Relaxed structures from a DFT study of interstitial Si in WO3 (P21/c)

They can include metastable forms and reference structures, such as a clean host or a free molecule. Learned potentials proposed many of the starting structures, and made any amorphous part.

A periodic cell (48 O and 16 W atoms), relaxed in DD-RSH-CAM:
64
Lattice="0 -10.3897 0 10.5708 0 0.0118 5.0934 -5.1948 7.7434" pbc="T T T"
O 3.933 -6.669 0.042
O 4.011 -1.457 0.04
O 9.228 -1.476 0.04
O 9.301 -6.659 0.051
O 10.409 -10.237 1.748
W 6.548 -9.166 1.67
W 1.257 -9.147 1.669
O 5.12 -5.037 1.747
W 1.263 -3.97 1.665
W 6.54 -3.955 1.675
O 2.523 -10.438 1.789
O 7.81 -10.443 1.821
O 5.122 -10.238 1.786
O 2.519 -5.253 1.814
O 7.805 -5.245 1.788
O 10.403 -5.042 1.802
O 2.713 -7.866 2.136
O 7.995 -7.862 2.071
O 5.398 -7.62 2.061
O 10.68 -7.626 2.122
O 2.705 -2.668 2.07
O 7.991 -2.668 2.13
O 5.388 -2.429 2.109
O 10.68 -2.426 2.061
W 3.919 -11.755 2.205
W 9.218 -11.763 2.207
W 3.935 -6.567 2.204
W 9.207 -6.56 2.208
O 6.496 -9.238 3.833
O 6.484 -4.102 3.846
O 11.78 -4.03 3.84
O 3.87 -11.478 3.908
O 9.229 -11.468 3.908
O 11.761 -9.308 3.859
O 3.94 -6.264 3.904
O 9.148 -6.287 3.913
W 6.457 -8.974 5.54
W 6.467 -3.789 5.543
W 11.741 -3.781 5.549
O 7.684 -12.875 5.621
W 11.752 -8.984 5.552
O 12.968 -7.681 5.624
O 4.997 -13.121 5.652
O 10.28 -13.115 5.68
O 12.965 -12.873 5.688
O 4.994 -7.922 5.664
O 10.281 -7.925 5.658
O 7.678 -7.676 5.676
O 5.277 -10.509 5.945
O 7.875 -10.293 5.923
O 10.563 -5.313 5.941
O 13.161 -5.1 5.934
O 10.558 -10.503 6.023
O 13.163 -10.293 5.98
O 5.274 -5.308 6.007
O 7.875 -5.096 5.969
W 9.127 -11.576 6.085
W 14.42 -11.585 6.089
W 9.132 -6.39 6.076
W 14.412 -6.379 6.083
O 11.696 -14.112 7.704
O 6.428 -14.036 7.716
O 6.409 -8.917 7.698
O 11.707 -8.842 7.72
